Crystal record: Cd2PtAg (Pmmm)

Cd2PtAg was derived from Mg2PtAg (Pmmm) by replacing Mg by Cd.

We optimised the atoms and lattice with plane-wave PBEsol in our DFT code, keeping the symmetry. For comparison we relaxed it with MS-PBEl (VASP).

Computing times, on virtual CPUs of a shared Intel Xeon server
Method | k-points | One run
PBEsol (our DFT code) | 12×11×6 | 62 s on 1 CPU
MS-PBEl (VASP) | 12×11×6 | not given
r2SCAN (our DFT code) | 12×11×6 | 73 s on 1 CPU
HSE06 (our DFT code) | 10×9×5 | 69 s on 4 CPUs
HISS (our DFT code) | 10×9×5 | 70 s on 4 CPUs
One run is the wall time to compute the 4-atom cell from scratch, at fixed geometry with those k-points, plus any analysis of its bands, orbitals and charges, which differs between methods.

The cell's proportions changed by 25% as it relaxed. The plasma energy is the unscreened one, from the bands' slopes on the Fermi surface, which was sampled on a fine grid of its own, and not on the k-mesh. It is not the plasmon's energy, which is shifted by transitions between bands. Among metals that have been measured, Drude fits to optical data mostly come within 10% of such values for simple and noble metals. They are up to about 40% lower for transition metals and their compounds, and lower still for strongly correlated ones. The mean over directions is a root mean square. Spin-orbit coupling can matter with Pt: in tests on metals with 5d elements, it lowered the plasma energy by 5% typically and 17% at most. The resistivity is only the part that phonons cause in a perfect, ordered crystal, by the Boltzmann equation with harmonic phonons and no thermal expansion. In tests, half of 74 compounds measured 1.1 to 2 times r2SCAN's value, or 1.2 to 2.1 times PBEsol's, in part from their defects. A quarter measured more, carbides often several times as much, and a few about a third less than was computed. Spin-orbit coupling is left out, and can matter with Pt: in tests with Ta, W, Re, Ir and Pt, leaving it out put the resistivity 4 to 36% low. The mean over directions is the inverse of the mean conductivity, and is near a polycrystal's value. MS-PBEl is a meta-GGA “made simple”, meant for molecules on metals.

The crystal is orthorhombic (Pmmm). Its primitive cell in fractional coordinates:
a, b, c = 2.937, 3.911, 6.027 Å; α, β, γ = 90°, 90°, 90°
Cd 0 0 0.2423
Cd 0 0 0.7577
Ag 0.5 0.5 0.5
Pt 0.5 0.5 0

At 0 K, PBEsol finds no imaginary vibration in a supercell of 128 atoms.

Method | Formation energy (eV/atom) | Volume per atom (Å³) | Resistivity from phonons at 300 K (mean over directions), in μΩ cm | Drude plasma energy (mean over directions), in eV
PBEsol | −0.201 | 17.31 | 5.90 | 7.35
MS-PBEl | −0.169 | 17.71 | n/a | n/a

It has no band gap in PBEsol. It has none in HSE06 or HISS either. The machine-learned potential PET-MAD-S 1.6 has no result, as it relaxes the parent to another structure.